Relaxed structures: BaAl2B2O7

In BaAl2B2O7, a fraction x of the Al atoms was replaced by Sc. Every composition used one cell of 12 atoms with 2 of these sites, and the atoms and the lattice relaxed.

BaAl2B2O7 (R32), relaxed in optB88-vdW (SIESTA):
{"group": "R32", "cell": {"a": 5.042, "c": 24.797}, "sites": [["Al", "6c", 0, 0, 0.4315], ["B", "6c", 0, 0, 0.2633], ["Ba", "3a", 0, 0, 0], ["O", "3b", 0, 0, 0.5], ["O", "18f", 0.027, 0.5847, 0.9331]]}

BaScAlB2O7 (R3), relaxed in PBEsol (our DFT code):
{"group": "R3", "cell": {"a": 5.114, "c": 25.443}, "sites": [["Al", "3a", 0, 0, 0.4273], ["B", "3a", 0, 0, 0.2689], ["B", "3a", 0, 0, 0.7336], ["Ba", "3a", 0, 0, 0.0058], ["O", "3a", 0, 0, 0.4941], ["O", "9b", 0.0344, 0.7496, 0.27], ["O", "9b", 0.1437, 0.7842, 0.3975], ["Sc", "3a", 0, 0, 0.5679]]}

BaScAlB2O7 (R3), relaxed in r2SCAN (our DFT code):
{"group": "R3", "cell": {"a": 5.126, "c": 25.494}, "sites": [["Al", "3a", 0, 0, 0.4273], ["B", "3a", 0, 0, 0.2688], ["B", "3a", 0, 0, 0.7337], ["Ba", "3a", 0, 0, 0.0067], ["O", "3a", 0, 0, 0.4936], ["O", "9b", 0.0361, 0.752, 0.2699], ["O", "9b", 0.1639, 0.8049, 0.3975], ["Sc", "3a", 0, 0, 0.5677]]}

BaScAlB2O7 (R3), relaxed in optB88-vdW (SIESTA):
{"group": "R3", "cell": {"a": 5.149, "c": 25.677}, "sites": [["Al", "3a", 0, 0, 0.5723], ["B", "3a", 0, 0, 0.2662], ["B", "3a", 0, 0, 0.7312], ["Ba", "3a", 0, 0, 0.9939], ["O", "3a", 0, 0, 0.5057], ["O", "9b", 0.0255, 0.5492, 0.9362], ["O", "9b", 0.0821, 0.7011, 0.3967], ["Sc", "3a", 0, 0, 0.432]]}

BaSc2B2O7 (R32), relaxed in PBEsol (our DFT code):
{"group": "R32", "cell": {"a": 5.245, "c": 26.409}, "sites": [["B", "6c", 0, 0, 0.2701], ["Ba", "3a", 0, 0, 0], ["O", "3b", 0, 0, 0.5], ["O", "18f", 0.0472, 0.6108, 0.938], ["Sc", "6c", 0, 0, 0.4286]]}

BaSc2B2O7 (R32), relaxed in optB88-vdW (SIESTA):
{"group": "R32", "cell": {"a": 5.279, "c": 26.65}, "sites": [["B", "6c", 0, 0, 0.2699], ["Ba", "3a", 0, 0, 0], ["O", "3b", 0, 0, 0.5], ["O", "18f", 0.0462, 0.6103, 0.938], ["Sc", "6c", 0, 0, 0.4288]]}
